Computed properties of Au5Sn2Sb2 (C2/m)

The starting structure is a calculated one from the Alexandria database (agm005563345).

Method
PBEsol: plane-wave DFT, gave the structure
r2SCAN: meta-GGA DFT, relaxed for itself

Computing times, on virtual CPUs of a shared AMD EPYC server
Method | k-points | One run
PBEsol | 8×8×8 | 90 s on 2 CPUs
r2SCAN | 8×8×8 | 82 s on 2 CPUs
HSE06 | 8×8×8 | 97 s on 16 CPUs
One run is the wall time to compute the 9-atom cell from scratch, at fixed geometry with those k-points, plus any analysis of its bands, orbitals and charges, which differs between methods.

The density of states is a broadened average over interpolated bands, and can be 20% or more from the value at the Fermi level itself.

Structure
Monoclinic, C2/m (No. 12), with a = 13.253 Å, b = 4.440 Å, c = 8.900 Å, β = 126.3°
Sn 4i (0.3721, 0, 0.090)
Sb 4i (0.1175, 0, 0.404)
Au 2a (0, 0, 0), 4i (0.1337, 0, 0.729), 4i (0.6367, 0, 0.236)

Stability
At 0 K, PBEsol finds no imaginary vibration at the zone centre.

Properties
Property | PBEsol | r2SCAN
Formation energy (eV/atom) | −0.032 | 0.016
Volume per atom (Å³) | 23.45 | 24.05
Bulk modulus (GPa) | 82 | 76
Density of states at E_F (states/eV per atom) | 0.38 | 0.36
Shear modulus (GPa) | 14 | 12
Debye temperature from elasticity (K) | 130 | 122
Highest phonon at Γ (cm⁻¹) | 142 | 135

It has no band gap in PBEsol. It has none in HSE06 either. The machine-learned potential PET-OMAD-S has no result, as it relaxes the parent to another structure.